Crystal record: CuInSn (P63mc)

This crystal was built from AuInSn (P63mc) by replacing Au by Cu.

The geometry is from r2SCAN (our DFT code, 500 eV cutoff) under symmetry constraints. Values from PBEsol (our DFT code) follow a separate relaxation.

Computing times, on virtual CPUs of a shared AMD EPYC server
Method | k-points | One run
r2SCAN (our DFT code) | 10×10×5 | 42 s on 1 CPU
PBEsol (our DFT code) | 10×10×5 | 37 s on 1 CPU
mBEEF (VASP) | 10×10×5 | not given
r2SCAN+rVV10 (VASP) | 10×10×5 | not given
HSE06 (our DFT code) | 8×8×4 | 79 s on 4 CPUs
HISS (our DFT code) | 8×8×4 | 80 s on 4 CPUs
One run is the wall time to compute the 6-atom cell from scratch, at fixed geometry with those k-points, plus any analysis of its bands, orbitals and charges, which differs between methods.

The plasma energy is the unscreened one, from the bands' slopes on the Fermi surface, which was sampled on a fine grid of its own, and not on the k-mesh. It is not the plasmon's energy, which is shifted by transitions between bands. Among metals that have been measured, Drude fits to optical data mostly come within 10% of such values for simple and noble metals. They are up to about 40% lower for transition metals and their compounds, and lower still for strongly correlated ones. The mean over directions is a root mean square. The resistivity is only the part that phonons cause in a perfect, ordered crystal, by the Boltzmann equation with harmonic phonons and no thermal expansion. In tests, half of 74 compounds measured 1.1 to 2 times r2SCAN's value, or 1.2 to 2.1 times PBEsol's, in part from their defects. A quarter measured more, carbides often several times as much, and a few about a third less than was computed. The mean over directions is the inverse of the mean conductivity, and is near a polycrystal's value.

The crystal is hexagonal, P63mc (No. 186), with a = 4.372 Å, c = 7.823 Å. Its sites are In 2a (0, 0, 0.120); Sn 2b (1/3, 2/3, 0.367); Cu 2b (1/3, 2/3, 0.014).

At 0 K, r2SCAN finds no imaginary vibration in a supercell of 108 atoms. In r2SCAN it is unstable against its elements.

Property | r2SCAN | PBEsol
Formation energy (eV/atom) | 0.070 | 0.042
Volume per atom (Å³) | 21.59 | 21.10
Resistivity from phonons at 300 K (mean over directions), in μΩ cm | 13.4 | 12.1
Drude plasma energy (mean over directions), in eV | 7.43 | 7.55

It has no band gap in r2SCAN. It has none in HSE06 or HISS either.